Relaxed structures: Zn4STe3

In Zn4STe3, one Te atom in 12 (site 2 of 3) was replaced by P, Sb or I. All runs used one cell of 32 atoms, in which the atoms and the lattice relaxed.

Zn4STe3 (R3m), relaxed in HISS:
{"group": "R3m", "cell": {"a": 4.201, "c": 41.114}, "sites": [["S", "3a", 0, 0, 0.4377], ["Te", "3a", 0, 0, 0.1835], ["Te", "3a", 0, 0, 0.691], ["Te", "3a", 0, 0, 0.9372], ["Zn", "3a", 0, 0, 0.1194], ["Zn", "3a", 0, 0, 0.381], ["Zn", "3a", 0, 0, 0.627], ["Zn", "3a", 0, 0, 0.8732]]}

Zn4STe3 (R3m), relaxed in HSE06:
{"group": "R3m", "cell": {"a": 4.227, "c": 41.363}, "sites": [["S", "3a", 0, 0, 0.5623], ["Te", "3a", 0, 0, 0.0628], ["Te", "3a", 0, 0, 0.3091], ["Te", "3a", 0, 0, 0.8165], ["Zn", "3a", 0, 0, 0.1268], ["Zn", "3a", 0, 0, 0.373], ["Zn", "3a", 0, 0, 0.619], ["Zn", "3a", 0, 0, 0.8807]]}

P substituting for Te (site 2 of 3) in Zn4STe3 (R3m), 1 in 12, relaxed in r2SCAN:
{"group": "R3m", "cell": {"a": 8.32, "c": 41.057}, "sites": [["P", "3a", 0, 0, 0.6829], ["S", "3a", 0, 0, 0.9384], ["S", "9b", 0.0004, 0.5002, 0.9386], ["Te", "3a", 0, 0, 0.19], ["Te", "3a", 0, 0, 0.4369], ["Te", "9b", 0.0021, 0.5011, 0.4353], ["Te", "9b", 0.0046, 0.5023, 0.684], ["Te", "9b", 0.1667, 0.3334, 0.5242], ["Zn", "3a", 0, 0, 0.1257], ["Zn", "3a", 0, 0, 0.3724], ["Zn", "3a", 0, 0, 0.6261], ["Zn", "3a", 0, 0, 0.8824], ["Zn", "9b", 0.0006, 0.5003, 0.8824], ["Zn", "9b", 0.0353, 0.5176, 0.3701], ["Zn", "9b", 0.1679, 0.3358, 0.4605], ["Zn", "9b", 0.1688, 0.3376, 0.9533]]}

P substituting for Te (site 2 of 3) in Zn4STe3 (R3m), 1 in 12, relaxed in PBEsol:
{"group": "R3m", "cell": {"a": 8.253, "c": 40.769}, "sites": [["P", "3a", 0, 0, 0.6827], ["S", "3a", 0, 0, 0.9387], ["S", "9b", 0.0001, 0.5, 0.9387], ["Te", "3a", 0, 0, 0.19], ["Te", "3a", 0, 0, 0.4367], ["Te", "9b", 0.0021, 0.501, 0.4351], ["Te", "9b", 0.0052, 0.5026, 0.6841], ["Te", "9b", 0.1667, 0.3334, 0.5242], ["Zn", "3a", 0, 0, 0.1257], ["Zn", "3a", 0, 0, 0.3724], ["Zn", "3a", 0, 0, 0.6257], ["Zn", "3a", 0, 0, 0.8825], ["Zn", "9b", 0.0006, 0.5003, 0.8825], ["Zn", "9b", 0.0351, 0.5176, 0.3702], ["Zn", "9b", 0.1679, 0.3359, 0.4605], ["Zn", "9b", 0.1687, 0.3374, 0.9533]]}

P substituting for Te (site 2 of 3) in Zn4STe3 (R3m), 1 in 12, relaxed in HSE06:
{"group": "R3m", "cell": {"a": 8.359, "c": 41.318}, "sites": [["P", "3a", 0, 0, 0.1828], ["S", "3a", 0, 0, 0.4384], ["S", "9b", 0.0008, 0.5004, 0.4385], ["Te", "3a", 0, 0, 0.69], ["Te", "3a", 0, 0, 0.9368], ["Te", "9b", 0.0021, 0.501, 0.9352], ["Te", "9b", 0.0046, 0.5023, 0.184], ["Te", "9b", 0.1667, 0.3334, 0.0242], ["Zn", "3a", 0, 0, 0.1259], ["Zn", "3a", 0, 0, 0.3824], ["Zn", "3a", 0, 0, 0.6259], ["Zn", "3a", 0, 0, 0.8725], ["Zn", "9b", 0.0005, 0.5003, 0.3823], ["Zn", "9b", 0.0348, 0.5174, 0.8702], ["Zn", "9b", 0.1679, 0.3358, 0.9607], ["Zn", "9b", 0.1689, 0.3378, 0.4533]]}

Sb substituting for Te (site 2 of 3) in Zn4STe3 (R3m), 1 in 12, spin-polarized, relaxed in r2SCAN:
{"group": "R3m", "cell": {"a": 8.381, "c": 41.375}, "sites": [["S", "3a", 0, 0, 0.5623], ["S", "9b", 0.1683, 0.3366, 0.8961], ["Sb", "3a", 0, 0, 0.8171], ["Te", "3a", 0, 0, 0.0631], ["Te", "3a", 0, 0, 0.3093], ["Te", "9b", 0.0001, 0.5, 0.3091], ["Te", "9b", 0.0009, 0.5005, 0.0628], ["Te", "9b", 0.1673, 0.3347, 0.15], ["Zn", "3a", 0, 0, 0.1269], ["Zn", "3a", 0, 0, 0.3723], ["Zn", "3a", 0, 0, 0.6186], ["Zn", "3a", 0, 0, 0.8794], ["Zn", "9b", 0.0032, 0.5016, 0.8812], ["Zn", "9b", 0.1667, 0.3334, 0.706], ["Zn", "9b", 0.167, 0.3339, 0.9522], ["Zn", "9b", 0.1695, 0.3391, 0.4596]]}

Sb substituting for Te (site 2 of 3) in Zn4STe3 (R3m), 1 in 12, spin-polarized, relaxed in PBEsol:
{"group": "R3m", "cell": {"a": 8.314, "c": 41.093}, "sites": [["S", "3a", 0, 0, 0.5622], ["S", "9b", 0.1681, 0.3361, 0.896], ["Sb", "3a", 0, 0, 0.8172], ["Te", "3a", 0, 0, 0.0633], ["Te", "3a", 0, 0, 0.3093], ["Te", "9b", 0.0011, 0.5005, 0.0629], ["Te", "9b", 0.1667, 0.3333, 0.6425], ["Te", "9b", 0.1676, 0.3352, 0.15], ["Zn", "3a", 0, 0, 0.127], ["Zn", "3a", 0, 0, 0.3722], ["Zn", "3a", 0, 0, 0.6185], ["Zn", "3a", 0, 0, 0.8796], ["Zn", "9b", 0.0026, 0.5013, 0.8812], ["Zn", "9b", 0.1668, 0.3336, 0.706], ["Zn", "9b", 0.1669, 0.3339, 0.9521], ["Zn", "9b", 0.1696, 0.3392, 0.4595]]}

I substituting for Te (site 2 of 3) in Zn4STe3 (R3m), 1 in 12, relaxed in r2SCAN:
{"group": "R3m", "cell": {"a": 8.46, "c": 41.331}, "sites": [["I", "3a", 0, 0, 0.8153], ["S", "3a", 0, 0, 0.5624], ["S", "9b", 0, 0.5, 0.5623], ["Te", "3a", 0, 0, 0.0621], ["Te", "3a", 0, 0, 0.3085], ["Te", "9b", 0.0033, 0.5016, 0.8172], ["Te", "9b", 0.1667, 0.3333, 0.6419], ["Te", "9b", 0.1669, 0.3338, 0.395], ["Zn", "3a", 0, 0, 0.1257], ["Zn", "3a", 0, 0, 0.3718], ["Zn", "3a", 0, 0, 0.6186], ["Zn", "3a", 0, 0, 0.8899], ["Zn", "9b", 0.0245, 0.5122, 0.1247], ["Zn", "9b", 0.1668, 0.3336, 0.9519], ["Zn", "9b", 0.1673, 0.3346, 0.2168], ["Zn", "9b", 0.1676, 0.3352, 0.7054]]}

I substituting for Te (site 2 of 3) in Zn4STe3 (R3m), 1 in 12, relaxed in PBEsol:
{"group": "R3m", "cell": {"a": 8.392, "c": 41.005}, "sites": [["I", "3a", 0, 0, 0.6843], ["S", "3a", 0, 0, 0.9378], ["S", "9b", 0.0001, 0.5, 0.938], ["Te", "3a", 0, 0, 0.1916], ["Te", "3a", 0, 0, 0.4378], ["Te", "9b", 0.0001, 0.5, 0.1914], ["Te", "9b", 0.0006, 0.5003, 0.4382], ["Te", "9b", 0.1685, 0.337, 0.0159], ["Zn", "3a", 0, 0, 0.1281], ["Zn", "3a", 0, 0, 0.3743], ["Zn", "3a", 0, 0, 0.611], ["Zn", "3a", 0, 0, 0.8815], ["Zn", "9b", 0.0001, 0.5001, 0.8815], ["Zn", "9b", 0.0015, 0.5007, 0.6165], ["Zn", "9b", 0.0017, 0.5009, 0.1279], ["Zn", "9b", 0.1781, 0.3562, 0.7084]]}

I substituting for Te (site 2 of 3) in Zn4STe3 (R3m), 1 in 12, relaxed in HSE06:
{"group": "R3m", "cell": {"a": 8.501, "c": 41.603}, "sites": [["I", "3a", 0, 0, 0.6849], ["S", "3a", 0, 0, 0.9376], ["S", "9b", 0.167, 0.334, 0.271], ["Te", "3a", 0, 0, 0.1915], ["Te", "3a", 0, 0, 0.4378], ["Te", "9b", 0.0001, 0.5001, 0.4383], ["Te", "9b", 0.0001, 0.5001, 0.1913], ["Te", "9b", 0.1682, 0.3364, 0.0163], ["Zn", "3a", 0, 0, 0.1282], ["Zn", "3a", 0, 0, 0.3743], ["Zn", "3a", 0, 0, 0.6105], ["Zn", "3a", 0, 0, 0.8813], ["Zn", "9b", 0.0003, 0.5002, 0.8813], ["Zn", "9b", 0.0015, 0.5008, 0.6168], ["Zn", "9b", 0.0017, 0.5009, 0.1278], ["Zn", "9b", 0.1786, 0.3572, 0.7086]]}
